Orthorhombic KFeRuF6 from first principles

The starting structure is that of CsCuRhF6 (Imma), with Cu replaced by Fe, Cs replaced by K, and Rh replaced by Ru.

Method
VASP relaxed the atoms and the lattice in PBE+U, with PBE PAW potentials (F, K_sv, Fe_pv, Ru_pv), a 520 eV cutoff, Gaussian smearing of 0.05 eV, U = 5.3 eV on Fe d and 4×4×4 k-points along the computed cell's own vectors. r2SCAN was run once at that geometry, with no U, from the same starting spins. The spins are collinear and spin–orbit coupling is left out, so no moment has an orbital part. An atom's moment is the part within a sphere round it, so the atoms' moments needn't add up to the cell's. In a test, such moments on V to Ni lay typically 0.2 to 0.4 μB from measured ordered moments. In a test, a search of spin orders like the one below ended with antiparallel spins for three in four known antiferromagnets, and with parallel ones for seven in eight ferromagnets.

Computing times, on virtual CPUs of a shared Intel Xeon server
Method | k-points | Work | Runs | Total CPU time
PBE+U (VASP) | 4×4×4 | 1 cell of 18 atoms, relaxed | 12 | 59 h
r2SCAN (VASP) | 4×4×4 | 1 cell of 18 atoms, fixed geometry | 1 | 2.5 h
A total includes any relaxation, mostly from another method's geometry, and further runs for band edges, spin states, other properties or references, whose cells and meshes can differ.

In a metal, r2SCAN tends to overstate moments. The PBE+U formation energy is against the pure elements, each relaxed by the same method but with no U on Fe. It includes the fitted corrections of Wang et al. (2021) that the Materials Project uses: −0.462 eV for each F and −2.256 eV for each Fe. In a test on known compounds, such values lay typically 0.05 eV per atom from measured enthalpies, and over 0.18 in one case of ten. It doesn't show whether the crystal is stable against other compounds.

Structure
The crystal is orthorhombic (Imma). Its 18-atom cell in JSON:
{"lattice_angstrom": [[-3.6557, 3.7526, 5.3479], [3.6557, -3.7526, 5.3479], [3.6557, 3.7526, -5.3479]], "species": ["F", "F", "F", "F", "F", "F", "F", "F", "F", "F", "F", "F", "K", "K", "Fe", "Fe", "Ru", "Ru"], "fractional": [[0.819, 0.069, 0.75], [0.4194, 0.6694, 0.75], [0.8394, 0.6737, 0.7602], [0.4135, 0.0792, 0.7398], [0.8394, 0.0792, 0.1657], [0.4135, 0.6737, 0.3343], [0.181, 0.931, 0.25], [0.5806, 0.3306, 0.25], [0.1606, 0.3263, 0.2398], [0.5865, 0.9208, 0.2602], [0.1606, 0.9208, 0.8343], [0.5865, 0.3263, 0.6657], [0.8497, 0.5997, 0.25], [0.1503, 0.4003, 0.75], [0.5, 0.0, 0.0], [0.5, 0.5, 0.5], [0.5, 0.0, 0.5], [0.0, 0.0, 0.0]]}

Spin moments in μB, in the same order of atoms:
PBE+U: 0.03 0.05 0.04 0.04 0.04 0.04 0.03 0.05 0.04 0.04 0.04 0.04 0.00 0.00 3.79 3.79 0.84 0.84
r2SCAN: 0.04 0.10 0.06 0.06 0.06 0.06 0.04 0.10 0.06 0.06 0.06 0.06 0.00 0.00 3.93 3.93 0.58 0.58

Results
Property | Method and value
Net spin moment of the 18-atom cell | PBE+U gives 10.00 μB, r2SCAN gives 10.00 μB
Formation energy | PBE+U gives −2.413 eV/atom
Volume | PBE+U gives 16.30 Å³ per atom

In PBE+U the state given has parallel spins, and no gap or one of under 0.1 eV. Its spins started with sizes of 5 μB on Fe and 2 μB on Ru. The crystal was first relaxed from a start with parallel spins, and two other patterns of signs were then tried at that geometry. The first state is the one given. The nearest other had antiparallel spins that cancel, and lay 4 meV per atom of Fe or Ru above it. So small a difference leaves the true order open. The relaxation kept the symmetry of the atoms and their starting spins. Any distortions of under 0.02 Å were then averaged out.